Relaxed structures: CuSnF6

A uniaxial stress strained CuSnF6 along [010]. Positive strain is tensile. The atoms and the rest of the lattice relaxed, so that the only stress is the imposed one.

CuSnF6 (P-1), spin-polarized, relaxed in HSE06:
{"group": "P-1", "cell": {"a": 5.252, "b": 5.368, "c": 5.449, "alpha": 62.15, "beta": 89.88, "gamma": 61.96}, "sites": [["Cu", "1a", 0, 0, 0], ["F", "2i", 0.1522, 0.0913, 0.2509], ["F", "2i", 0.2494, 0.097, 0.7554], ["F", "2i", 0.3701, 0.4641, 0.2672], ["Sn", "1f", 0.5, 0, 0.5]]}

CuSnF6 (P-1), spin-polarized, relaxed in r2SCAN:
{"group": "P-1", "cell": {"a": 5.023, "b": 5.081, "c": 5.404, "alpha": 63.18, "beta": 89.68, "gamma": 62.08}, "sites": [["Cu", "1a", 0, 0, 0], ["F", "2i", 0.1211, 0.125, 0.2483], ["F", "2i", 0.2435, 0.1371, 0.7518], ["F", "2i", 0.4058, 0.4703, 0.2646], ["Sn", "1f", 0.5, 0, 0.5]]}

CuSnF6 (P-1), spin-polarized, relaxed in r2SCAN+rVV10:
{"group": "P-1", "cell": {"a": 4.922, "b": 4.945, "c": 5.378, "alpha": 63.72, "beta": 89.53, "gamma": 62.01}, "sites": [["Cu", "1a", 0, 0, 0], ["F", "2i", 0.1097, 0.138, 0.2486], ["F", "2i", 0.2412, 0.1532, 0.7508], ["F", "2i", 0.4197, 0.4732, 0.2632], ["Sn", "1f", 0.5, 0, 0.5]]}

CuSnF6 (P-1), -1.5% uniaxial strain along [010], spin-polarized, relaxed in HSE06:
{"group": "P-1", "cell": {"a": 5.225, "b": 5.291, "c": 5.447, "alpha": 62.45, "beta": 89.9, "gamma": 62.23}, "sites": [["Cu", "1a", 0, 0, 0], ["F", "2i", 0.1491, 0.0959, 0.2506], ["F", "2i", 0.2482, 0.1039, 0.7537], ["F", "2i", 0.377, 0.466, 0.2671], ["Sn", "1f", 0.5, 0, 0.5]]}

CuSnF6 (P-1), -1.5% uniaxial strain along [010], spin-polarized, relaxed in PBEsol:
{"group": "P-1", "cell": {"a": 5.083, "b": 5.119, "c": 5.405, "alpha": 63.15, "beta": 89.77, "gamma": 62.4}, "sites": [["Cu", "1a", 0, 0, 0], ["F", "2i", 0.1246, 0.1176, 0.2502], ["F", "2i", 0.2454, 0.1303, 0.7555], ["F", "2i", 0.3964, 0.4716, 0.2644], ["Sn", "1f", 0.5, 0, 0.5]]}

CuSnF6 (P-1), -1.5% uniaxial strain along [010], spin-polarized, relaxed in r2SCAN:
{"group": "P-1", "cell": {"a": 5.004, "b": 5.009, "c": 5.399, "alpha": 89.69, "beta": 63.61, "gamma": 62.36}, "sites": [["Cu", "1a", 0, 0, 0], ["F", "2i", 0.1265, 0.1203, 0.2495], ["F", "2i", 0.1419, 0.243, 0.7513], ["F", "2i", 0.4727, 0.4092, 0.264], ["Sn", "1g", 0, 0.5, 0.5]]}

CuSnF6 (P-1), -1.5% uniaxial strain along [010], spin-polarized, relaxed in r2SCAN+rVV10:
{"group": "P-1", "cell": {"a": 4.871, "b": 4.921, "c": 5.369, "alpha": 89.61, "beta": 64.22, "gamma": 62.29}, "sites": [["Cu", "1a", 0, 0, 0], ["F", "2i", 0.1384, 0.1098, 0.2501], ["F", "2i", 0.1569, 0.241, 0.7505], ["F", "2i", 0.476, 0.4216, 0.2624], ["Sn", "1g", 0, 0.5, 0.5]]}

CuSnF6 (P-1), -3% uniaxial strain along [010], spin-polarized, relaxed in HSE06:
{"group": "P-1", "cell": {"a": 5.2, "b": 5.21, "c": 5.441, "alpha": 62.83, "beta": 89.92, "gamma": 62.5}, "sites": [["Cu", "1a", 0, 0, 0], ["F", "2i", 0.1462, 0.0998, 0.2511], ["F", "2i", 0.2474, 0.1104, 0.7527], ["F", "2i", 0.3829, 0.4681, 0.2669], ["Sn", "1f", 0.5, 0, 0.5]]}

CuSnF6 (P-1), -3% uniaxial strain along [010], spin-polarized, relaxed in PBEsol:
{"group": "P-1", "cell": {"a": 5.041, "b": 5.064, "c": 5.4, "alpha": 89.77, "beta": 63.56, "gamma": 62.69}, "sites": [["Cu", "1a", 0, 0, 0], ["F", "2i", 0.1201, 0.1231, 0.2512], ["F", "2i", 0.1357, 0.2447, 0.7549], ["F", "2i", 0.4738, 0.401, 0.264], ["Sn", "1g", 0, 0.5, 0.5]]}

CuSnF6 (P-1), -3% uniaxial strain along [010], spin-polarized, relaxed in r2SCAN:
{"group": "P-1", "cell": {"a": 4.928, "b": 5.0, "c": 5.392, "alpha": 89.73, "beta": 64.06, "gamma": 62.62}, "sites": [["Cu", "1a", 0, 0, 0], ["F", "2i", 0.1281, 0.1195, 0.251], ["F", "2i", 0.1461, 0.2427, 0.7511], ["F", "2i", 0.4754, 0.4124, 0.2635], ["Sn", "1g", 0, 0.5, 0.5]]}

CuSnF6 (P-1), -3% uniaxial strain along [010], spin-polarized, relaxed in r2SCAN+rVV10:
{"group": "P-1", "cell": {"a": 4.797, "b": 4.922, "c": 5.361, "alpha": 89.66, "beta": 64.67, "gamma": 62.59}, "sites": [["Cu", "1a", 0, 0, 0], ["F", "2i", 0.1392, 0.1103, 0.2516], ["F", "2i", 0.1599, 0.2408, 0.7504], ["F", "2i", 0.4791, 0.4233, 0.2617], ["Sn", "1g", 0, 0.5, 0.5]]}

CuSnF6 (P-1), -4.5% uniaxial strain along [010], spin-polarized, relaxed in HSE06:
{"group": "P-1", "cell": {"a": 5.13, "b": 5.177, "c": 5.435, "alpha": 89.94, "beta": 63.23, "gamma": 62.76}, "sites": [["Cu", "1a", 0, 0, 0], ["F", "2i", 0.1034, 0.1435, 0.2518], ["F", "2i", 0.1162, 0.2469, 0.7521], ["F", "2i", 0.4703, 0.3883, 0.2667], ["Sn", "1g", 0, 0.5, 0.5]]}

CuSnF6 (P-1), -4.5% uniaxial strain along [010], spin-polarized, relaxed in PBEsol:
{"group": "P-1", "cell": {"a": 4.963, "b": 5.048, "c": 5.394, "alpha": 89.77, "beta": 63.98, "gamma": 62.99}, "sites": [["Cu", "1a", 0, 0, 0], ["F", "2i", 0.1224, 0.1219, 0.2523], ["F", "2i", 0.1406, 0.2441, 0.7545], ["F", "2i", 0.4761, 0.4052, 0.2636], ["Sn", "1g", 0, 0.5, 0.5]]}

CuSnF6 (P-1), -4.5% uniaxial strain along [010], spin-polarized, relaxed in r2SCAN:
{"group": "P-1", "cell": {"a": 4.852, "b": 4.993, "c": 5.386, "alpha": 89.75, "beta": 64.49, "gamma": 62.94}, "sites": [["Cu", "1a", 0, 0, 0], ["F", "2i", 0.1295, 0.1193, 0.2523], ["F", "2i", 0.1499, 0.2424, 0.7509], ["F", "2i", 0.4782, 0.4152, 0.2629], ["Sn", "1g", 0, 0.5, 0.5]]}

CuSnF6 (P-1), -4.5% uniaxial strain along [010], spin-polarized, relaxed in r2SCAN+rVV10:
{"group": "P-1", "cell": {"a": 4.723, "b": 4.925, "c": 5.356, "alpha": 89.7, "beta": 65.12, "gamma": 62.96}, "sites": [["Cu", "1a", 0, 0, 0], ["F", "2i", 0.1399, 0.1113, 0.2531], ["F", "2i", 0.162, 0.2406, 0.7507], ["F", "2i", 0.4822, 0.425, 0.2615], ["Sn", "1g", 0, 0.5, 0.5]]}

CuSnF6 (P-1), -4.5% uniaxial strain along [010], other dimensions held, spin-polarized, relaxed in HSE06:
{"group": "P-1", "cell": {"a": 5.13, "b": 5.203, "c": 5.396, "alpha": 91.02, "beta": 116.79, "gamma": 116.96}, "sites": [["Cu", "1a", 0, 0, 0], ["F", "2i", 0.1104, 0.8621, 0.7519], ["F", "2i", 0.1108, 0.7477, 0.2467], ["F", "2i", 0.4726, 0.6134, 0.7327], ["Sn", "1g", 0, 0.5, 0.5]]}

CuSnF6 (P-1), -4.5% uniaxial strain along [010], other dimensions held, spin-polarized, relaxed in PBEsol:
{"group": "P-1", "cell": {"a": 4.963, "b": 5.055, "c": 5.36, "alpha": 90.87, "beta": 116.19, "gamma": 116.8}, "sites": [["Cu", "1a", 0, 0, 0], ["F", "2i", 0.1325, 0.8853, 0.7524], ["F", "2i", 0.1365, 0.7521, 0.2451], ["F", "2i", 0.4784, 0.5941, 0.736], ["Sn", "1g", 0, 0.5, 0.5]]}

CuSnF6 (P-1), -4.5% uniaxial strain along [010], other dimensions held, spin-polarized, relaxed in r2SCAN:
{"group": "P-1", "cell": {"a": 4.852, "b": 4.975, "c": 5.356, "alpha": 90.75, "beta": 115.77, "gamma": 116.85}, "sites": [["Cu", "1a", 0, 0, 0], ["F", "2i", 0.1382, 0.8895, 0.7521], ["F", "2i", 0.1497, 0.753, 0.2504], ["F", "2i", 0.4804, 0.5838, 0.7386], ["Sn", "1g", 0, 0.5, 0.5]]}

CuSnF6 (P-1), -4.5% uniaxial strain along [010], other dimensions held, spin-polarized, relaxed in r2SCAN+rVV10:
{"group": "P-1", "cell": {"a": 4.723, "b": 4.875, "c": 5.331, "alpha": 90.6, "beta": 115.23, "gamma": 116.94}, "sites": [["Cu", "1a", 0, 0, 0], ["F", "2i", 0.1499, 0.8996, 0.7516], ["F", "2i", 0.1641, 0.7555, 0.2513], ["F", "2i", 0.4837, 0.5724, 0.7405], ["Sn", "1g", 0, 0.5, 0.5]]}
